Relaxed structures: GeSiO4

Hydrostatic pressure was applied to GeSiO4. The atoms and the lattice relaxed at each pressure.

GeSiO4 (Fmmm), unstable to distortion according to a learned potential, relaxed in PBE (GPAW):
{"group": "Fmmm", "cell": {"a": 5.467, "b": 12.998, "c": 13.602}, "sites": [["Ge", "8i", 0, 0, 0.1716], ["O", "8d", 0.25, 0, 0.25], ["O", "8e", 0.25, 0.25, 0], ["O", "16m", 0, 0.1126, 0.1008], ["Si", "8h", 0, 0.181, 0]]}

GeSiO4 (Fmmm), at 3 GPa, relaxed in PBE (GPAW):
{"group": "Fmmm", "cell": {"a": 5.447, "b": 12.851, "c": 13.445}, "sites": [["Ge", "8i", 0, 0, 0.1718], ["O", "8d", 0.25, 0, 0.25], ["O", "8e", 0.25, 0.25, 0], ["O", "16m", 0, 0.1141, 0.1021], ["Si", "8h", 0, 0.1815, 0]]}

GeSiO4 (Fmmm), at 6 GPa, relaxed in PBE (GPAW):
{"group": "Fmmm", "cell": {"a": 5.436, "b": 12.71, "c": 13.287}, "sites": [["Ge", "8i", 0, 0, 0.1721], ["O", "8d", 0.25, 0, 0.25], ["O", "8e", 0.25, 0.25, 0], ["O", "16m", 0, 0.1157, 0.1036], ["Si", "8h", 0, 0.1821, 0]]}

GeSiO4 (Fmmm), at 12 GPa, relaxed in PBE (GPAW):
{"group": "Fmmm", "cell": {"a": 5.445, "b": 12.432, "c": 12.93}, "sites": [["Ge", "8i", 0, 0, 0.1727], ["O", "8d", 0.25, 0, 0.25], ["O", "8e", 0.25, 0.25, 0], ["O", "16m", 0, 0.1197, 0.1072], ["Si", "8h", 0, 0.1838, 0]]}
